Relaxed structures: AuAg2Bi2

Hydrostatic pressure was applied to AuAg2Bi2. The atoms and the lattice relaxed at each pressure.

AuAg2Bi2 (Cmce), at 0.5 GPa, relaxed in r2SCAN (VASP):
{"group": "Cmce", "cell": {"a": 10.786, "b": 8.724, "c": 4.972}, "sites": [["Ag", "8f", 0, 0.1687, 0.9918], ["Au", "4b", 0, 0, 0.5], ["Bi", "8e", 0.25, 0.1197, 0.25]]}

AuAg2Bi2 (Cmce), at 0.5 GPa, relaxed in PBEsol (VASP):
{"group": "Cmce", "cell": {"a": 10.473, "b": 8.521, "c": 5.019}, "sites": [["Ag", "8f", 0, 0.1679, 0.979], ["Au", "4b", 0, 0, 0.5], ["Bi", "8e", 0.25, 0.1228, 0.25]]}

AuAg2Bi2 (Cmce), at 1 GPa, relaxed in r2SCAN (VASP):
{"group": "Cmce", "cell": {"a": 10.744, "b": 8.697, "c": 4.972}, "sites": [["Ag", "8f", 0, 0.1687, 0.9904], ["Au", "4b", 0, 0, 0.5], ["Bi", "8e", 0.25, 0.1201, 0.25]]}

AuAg2Bi2 (Cmce), at 1 GPa, relaxed in PBEsol (VASP):
{"group": "Cmce", "cell": {"a": 10.446, "b": 8.501, "c": 5.015}, "sites": [["Ag", "8f", 0, 0.1679, 0.9784], ["Au", "4b", 0, 0, 0.5], ["Bi", "8e", 0.25, 0.1229, 0.25]]}

AuAg2Bi2 (Cmce), at 2 GPa, relaxed in r2SCAN (VASP):
{"group": "Cmce", "cell": {"a": 10.658, "b": 8.65, "c": 4.975}, "sites": [["Ag", "8f", 0, 0.1686, 0.9877], ["Au", "4b", 0, 0, 0.5], ["Bi", "8e", 0.25, 0.1207, 0.25]]}

AuAg2Bi2 (Cmce), at 2 GPa, relaxed in PBEsol (VASP):
{"group": "Cmce", "cell": {"a": 10.393, "b": 8.461, "c": 5.009}, "sites": [["Ag", "8f", 0, 0.1677, 0.9774], ["Au", "4b", 0, 0, 0.5], ["Bi", "8e", 0.25, 0.1232, 0.25]]}
